Relaxed structures: TaCo3

In TaCo3, one Co atom in 24 was replaced by Sn or Sb. All runs used one cell of 32 atoms, in which the atoms and the lattice relaxed.

TaCo3 (Pm-3m), relaxed in vdW-DF2 (VASP):
{"group": "Pm-3m", "cell": {"a": 3.71}, "sites": [["Co", "3c", 0, 0.5, 0.5], ["Ta", "1a", 0, 0, 0]]}

Sn substituting for Co in TaCo3 (Pm-3m), 1 in 24, relaxed in r2SCAN (our DFT code):
{"group": "P4/mmm", "cell": {"a": 7.327, "c": 7.149}, "sites": [["Co", "1b", 0, 0, 0.5], ["Co", "1c", 0.5, 0.5, 0], ["Co", "1d", 0.5, 0.5, 0.5], ["Co", "2e", 0, 0.5, 0.5], ["Co", "2f", 0, 0.5, 0], ["Co", "8s", 0, 0.2571, 0.2516], ["Co", "8t", 0.2509, 0.5, 0.2538], ["Sn", "1a", 0, 0, 0], ["Ta", "4j", 0.2655, 0.2655, 0], ["Ta", "4k", 0.2485, 0.2485, 0.5]]}

Sn substituting for Co in TaCo3 (Pm-3m), 1 in 24, relaxed in PBEsol (our DFT code):
{"group": "P4/mmm", "cell": {"a": 7.304, "c": 7.124}, "sites": [["Co", "1b", 0, 0, 0.5], ["Co", "1c", 0.5, 0.5, 0], ["Co", "1d", 0.5, 0.5, 0.5], ["Co", "2e", 0, 0.5, 0.5], ["Co", "2f", 0, 0.5, 0], ["Co", "8s", 0, 0.2575, 0.2514], ["Co", "8t", 0.2508, 0.5, 0.2538], ["Sn", "1a", 0, 0, 0], ["Ta", "4j", 0.2654, 0.2654, 0], ["Ta", "4k", 0.2484, 0.2484, 0.5]]}

Sn substituting for Co in TaCo3 (Pm-3m), 1 in 24, relaxed in vdW-DF2 (VASP):
{"group": "P4/mmm", "cell": {"a": 7.556, "c": 7.359}, "sites": [["Co", "1b", 0, 0, 0.5], ["Co", "1c", 0.5, 0.5, 0], ["Co", "1d", 0.5, 0.5, 0.5], ["Co", "2e", 0, 0.5, 0.5], ["Co", "2f", 0, 0.5, 0], ["Co", "8s", 0, 0.2577, 0.2516], ["Co", "8t", 0.2507, 0.5, 0.254], ["Sn", "1a", 0, 0, 0], ["Ta", "4j", 0.2661, 0.2661, 0], ["Ta", "4k", 0.2482, 0.2482, 0.5]]}

Sn substituting for Co in TaCo3 (Pm-3m), 1 in 24, relaxed in r2SCAN+rVV10 (our DFT code):
{"group": "P4/mmm", "cell": {"a": 7.305, "c": 7.128}, "sites": [["Co", "1b", 0, 0, 0.5], ["Co", "1c", 0.5, 0.5, 0], ["Co", "1d", 0.5, 0.5, 0.5], ["Co", "2e", 0, 0.5, 0.5], ["Co", "2f", 0, 0.5, 0], ["Co", "8s", 0, 0.2571, 0.2516], ["Co", "8t", 0.2509, 0.5, 0.2539], ["Sn", "1a", 0, 0, 0], ["Ta", "4j", 0.2654, 0.2654, 0], ["Ta", "4k", 0.2486, 0.2486, 0.5]]}

Sb substituting for Co in TaCo3 (Pm-3m), 1 in 24, relaxed in r2SCAN (our DFT code):
{"group": "P4/mmm", "cell": {"a": 7.326, "c": 7.149}, "sites": [["Co", "1b", 0, 0, 0.5], ["Co", "1c", 0.5, 0.5, 0], ["Co", "1d", 0.5, 0.5, 0.5], ["Co", "2e", 0, 0.5, 0.5], ["Co", "2f", 0, 0.5, 0], ["Co", "8s", 0, 0.2565, 0.2505], ["Co", "8t", 0.2507, 0.5, 0.2539], ["Sb", "1a", 0, 0, 0], ["Ta", "4j", 0.2661, 0.2661, 0], ["Ta", "4k", 0.2484, 0.2484, 0.5]]}

Sb substituting for Co in TaCo3 (Pm-3m), 1 in 24, relaxed in PBEsol (our DFT code):
{"group": "P4/mmm", "cell": {"a": 7.303, "c": 7.125}, "sites": [["Co", "1b", 0, 0, 0.5], ["Co", "1c", 0.5, 0.5, 0], ["Co", "1d", 0.5, 0.5, 0.5], ["Co", "2e", 0, 0.5, 0.5], ["Co", "2f", 0, 0.5, 0], ["Co", "8s", 0, 0.2568, 0.2504], ["Co", "8t", 0.2506, 0.5, 0.2538], ["Sb", "1a", 0, 0, 0], ["Ta", "4j", 0.266, 0.266, 0], ["Ta", "4k", 0.2483, 0.2483, 0.5]]}

Sb substituting for Co in TaCo3 (Pm-3m), 1 in 24, relaxed in vdW-DF2 (VASP):
{"group": "P4/mmm", "cell": {"a": 7.555, "c": 7.364}, "sites": [["Co", "1b", 0, 0, 0.5], ["Co", "1c", 0.5, 0.5, 0], ["Co", "1d", 0.5, 0.5, 0.5], ["Co", "2e", 0, 0.5, 0.5], ["Co", "2f", 0, 0.5, 0], ["Co", "8s", 0, 0.2573, 0.2511], ["Co", "8t", 0.2505, 0.5, 0.254], ["Sb", "1a", 0, 0, 0], ["Ta", "4j", 0.2668, 0.2668, 0], ["Ta", "4k", 0.2482, 0.2482, 0.5]]}

Sb substituting for Co in TaCo3 (Pm-3m), 1 in 24, relaxed in r2SCAN+rVV10 (our DFT code):
{"group": "P4/mmm", "cell": {"a": 7.304, "c": 7.128}, "sites": [["Co", "1b", 0, 0, 0.5], ["Co", "1c", 0.5, 0.5, 0], ["Co", "1d", 0.5, 0.5, 0.5], ["Co", "2e", 0, 0.5, 0.5], ["Co", "2f", 0, 0.5, 0], ["Co", "8s", 0, 0.2565, 0.2504], ["Co", "8t", 0.2506, 0.5, 0.2539], ["Sb", "1a", 0, 0, 0], ["Ta", "4j", 0.266, 0.266, 0], ["Ta", "4k", 0.2485, 0.2485, 0.5]]}
